Relaxed structures: GeSi3

One point defect at a time was put into GeSi3: Ge-on-Si antisite (site 6 of 9); Ge vacancy (next to 1 Ge and 3 Si); Li interstitial. The perfect cell has 36 atoms. Its lattice was held, and the atoms relaxed.

A neutral Ge-on-Si antisite (site 6 of 9) in GeSi3 (P3m1), 36-atom cell, relaxed in PBE (GPAW):
{"group": "P31m", "cell": {"a": 6.759, "c": 19.356}, "sites": [["Ge", "1a", 0, 0, 0.5171], ["Ge", "1a", 0, 0, 0.8586], ["Ge", "2b", "1/3", "2/3", 0.8593], ["Ge", "3c", 0, 0.6655, 0.684], ["Ge", "3c", 0, 0.6659, 0.8125], ["Si", "1a", 0, 0, 0.1893], ["Si", "1a", 0, 0, 0.3126], ["Si", "1a", 0, 0, 0.6425], ["Si", "1a", 0, 0, 0.9845], ["Si", "2b", "1/3", "2/3", 0.1885], ["Si", "2b", "1/3", "2/3", 0.3116], ["Si", "2b", "1/3", "2/3", 0.5169], ["Si", "2b", "1/3", "2/3", 0.64], ["Si", "2b", "1/3", "2/3", 0.9851], ["Si", "3c", 0, 0.6608, 0.4755], ["Si", "3c", 0, 0.6656, 0.3524], ["Si", "3c", 0, 0.6671, 0.025], ["Si", "3c", 0, 0.6671, 0.1483]]}

A neutral Ge vacancy (next to 1 Ge and 3 Si) in GeSi3 (P3m1), 36-atom cell, spin-polarized, relaxed in PBE (GPAW):
{"group": "P31m", "cell": {"a": 6.759, "c": 19.356}, "sites": [["Ge", "1a", 0, 0, 0.7836], ["Ge", "2b", "1/3", "2/3", 0.6816], ["Ge", "2b", "1/3", "2/3", 0.8106], ["Ge", "3c", 0, 0.3152, 0.8547], ["Si", "1a", 0, 0, 0.0258], ["Si", "1a", 0, 0, 0.15], ["Si", "1a", 0, 0, 0.3521], ["Si", "1a", 0, 0, 0.4751], ["Si", "2b", "1/3", "2/3", 0.0222], ["Si", "2b", "1/3", "2/3", 0.1472], ["Si", "2b", "1/3", "2/3", 0.3572], ["Si", "2b", "1/3", "2/3", 0.4827], ["Si", "3c", 0, 0.2752, 0.6461], ["Si", "3c", 0, 0.3257, 0.522], ["Si", "3c", 0, 0.3296, 0.9824], ["Si", "3c", 0, 0.3353, 0.1896], ["Si", "3c", 0, 0.3359, 0.3141]]}

A neutral Li interstitial in GeSi3 (P3m1), 36-atom cell, relaxed in PBE (GPAW):
{"group": "P31m", "cell": {"a": 6.759, "c": 19.356}, "sites": [["Ge", "3c", 0, 0.3429, 0.6814], ["Ge", "3c", 0, 0.3441, 0.8131], ["Ge", "3c", 0, 0.6743, 0.8612], ["Li", "1a", 0, 0, 0.7482], ["Si", "3c", 0, 0.3335, 0.0262], ["Si", "3c", 0, 0.3335, 0.1494], ["Si", "3c", 0, 0.3335, 0.3522], ["Si", "3c", 0, 0.3337, 0.4754], ["Si", "3c", 0, 0.6668, 0.3124], ["Si", "3c", 0, 0.6668, 0.1891], ["Si", "3c", 0, 0.6673, 0.9872], ["Si", "3c", 0, 0.6676, 0.5148], ["Si", "3c", 0, 0.6733, 0.6373]]}
